Relaxed structures: Pd5HgP

One point defect at a time was put into Pd5HgP: Pd vacancy (12-fold site); Hg vacancy. The perfect cell has 28 atoms. Its lattice was held, and the atoms relaxed.

Pd5HgP (P4/mmm), relaxed in r2SCAN:
{"group": "P4/mmm", "cell": {"a": 3.946, "c": 7.039}, "sites": [["Hg", "1c", 0.5, 0.5, 0], ["P", "1b", 0, 0, 0.5], ["Pd", "1a", 0, 0, 0], ["Pd", "4i", 0, 0.5, 0.3029]]}

Pd5HgP (P4/mmm), relaxed in PBEsol:
{"group": "P4/mmm", "cell": {"a": 3.921, "c": 6.953}, "sites": [["Hg", "1c", 0.5, 0.5, 0], ["P", "1b", 0, 0, 0.5], ["Pd", "1a", 0, 0, 0], ["Pd", "4i", 0, 0.5, 0.3018]]}

Pd5HgP (P4/mmm), relaxed in r2SCAN+SOC:
{"group": "P4/mmm", "cell": {"a": 3.945, "c": 7.028}, "sites": [["Hg", "1c", 0.5, 0.5, 0], ["P", "1b", 0, 0, 0.5], ["Pd", "1a", 0, 0, 0], ["Pd", "4i", 0, 0.5, 0.3025]]}

A neutral Pd vacancy (12-fold site) in Pd5HgP (P4/mmm), 28-atom cell, relaxed in r2SCAN:
{"group": "I4/mmm", "cell": {"a": 7.892, "c": 14.079}, "sites": [["Hg", "8h", 0.2417, 0.2417, 0], ["P", "4d", 0, 0.5, 0.25], ["P", "4e", 0, 0, 0.2501], ["Pd", "2b", 0, 0, 0.5], ["Pd", "4c", 0, 0.5, 0], ["Pd", "16n", 0, 0.2498, 0.3496], ["Pd", "16n", 0, 0.2509, 0.1519]]}

A neutral Pd vacancy (12-fold site) in Pd5HgP (P4/mmm), 28-atom cell, relaxed in PBEsol:
{"group": "I4/mmm", "cell": {"a": 7.841, "c": 13.905}, "sites": [["Hg", "8h", 0.2417, 0.2417, 0], ["P", "4d", 0, 0.5, 0.25], ["P", "4e", 0, 0, 0.25], ["Pd", "2b", 0, 0, 0.5], ["Pd", "4c", 0, 0.5, 0], ["Pd", "16n", 0, 0.2497, 0.3503], ["Pd", "16n", 0, 0.2509, 0.1514]]}

A neutral Pd vacancy (12-fold site) in Pd5HgP (P4/mmm), 28-atom cell, relaxed in r2SCAN+SOC:
{"group": "I4/mmm", "cell": {"a": 7.89, "c": 14.057}, "sites": [["Hg", "8h", 0.2426, 0.2426, 0], ["P", "4d", 0, 0.5, 0.25], ["P", "4e", 0, 0, 0.2496], ["Pd", "2b", 0, 0, 0.5], ["Pd", "4c", 0, 0.5, 0], ["Pd", "16n", 0, 0.2497, 0.3494], ["Pd", "16n", 0, 0.2508, 0.1513]]}

A neutral Hg vacancy in Pd5HgP (P4/mmm), 28-atom cell, relaxed in r2SCAN:
{"group": "I4/mmm", "cell": {"a": 7.892, "c": 14.079}, "sites": [["Hg", "2a", 0, 0, 0], ["Hg", "4c", 0, 0.5, 0], ["P", "8f", 0.25, 0.25, 0.25], ["Pd", "8h", 0.2399, 0.2399, 0.5], ["Pd", "16n", 0, 0.2481, 0.3482], ["Pd", "16n", 0, 0.2511, 0.1498]]}

A neutral Hg vacancy in Pd5HgP (P4/mmm), 28-atom cell, relaxed in PBEsol:
{"group": "I4/mmm", "cell": {"a": 7.841, "c": 13.905}, "sites": [["Hg", "2a", 0, 0, 0], ["Hg", "4c", 0, 0.5, 0], ["P", "8f", 0.25, 0.25, 0.25], ["Pd", "8h", 0.2399, 0.2399, 0.5], ["Pd", "16n", 0, 0.2478, 0.3489], ["Pd", "16n", 0, 0.2511, 0.1493]]}

A neutral Hg vacancy in Pd5HgP (P4/mmm), 28-atom cell, relaxed in r2SCAN+SOC:
{"group": "I4/mmm", "cell": {"a": 7.89, "c": 14.057}, "sites": [["Hg", "2a", 0, 0, 0], ["Hg", "4c", 0, 0.5, 0], ["P", "8f", 0.25, 0.25, 0.25], ["Pd", "8h", 0.2404, 0.2404, 0.5], ["Pd", "16n", 0, 0.2482, 0.3484], ["Pd", "16n", 0, 0.2511, 0.1497]]}
